Computed properties of Ta3GeN (Cmcm)

This crystal was built from V3GeN (Cmcm) by replacing V by Ta.

Method
VASP relaxed the cell in PBEsol, with PBE PAW potentials (N, Ge_d, Ta_pv), a 520 eV cutoff, Gaussian smearing of 0.1 eV. A copy was also relaxed with the machine-learned potential PET-OMat-S.

Computing times, on virtual CPUs of a shared Intel Xeon server
Method | k-points | One run
PBEsol (VASP) | 11×11×4 | 2.7 min on 4 CPUs
r2SCAN (VASP) | 11×11×4 | 6.5 min on 6 CPUs
HSE06 (VASP) | 6×6×2 | 31 min on 16 CPUs
PET-OMat-S | n/a | under 1 s on 1 CPU
One run is the wall time to compute the 10-atom cell from scratch, at fixed geometry with those k-points, plus any analysis of its bands, orbitals and charges, which differs between methods.

The density of states is a broadened average over interpolated bands, and can be 20% or more from the value at the Fermi level itself.

Structure
Orthorhombic, Cmcm (No. 63), with a = 3.315 Å, b = 10.447 Å, c = 8.151 Å
N 4a (0, 0, 0)
Ta 4c (0, 0.0506, 3/4), 8f (0, 0.6335, 0.049)
Ge 4c (0, 0.2546, 1/4)

Properties
Formation energy (eV/atom): PBEsol gives −0.743, PET-OMat-S gives −0.641
Volume per atom (Å³): PBEsol gives 14.12, PET-OMat-S gives 14.52
Bulk modulus (GPa): PET-OMat-S gives 221
Density of states at E_F (states/eV per atom): PBEsol gives 0.44

It has no band gap in PBEsol, and the states at the Fermi level are mainly Ta d.

Stability
At 0 K, PET-OMat-S finds no imaginary vibration in a supercell of 80 atoms.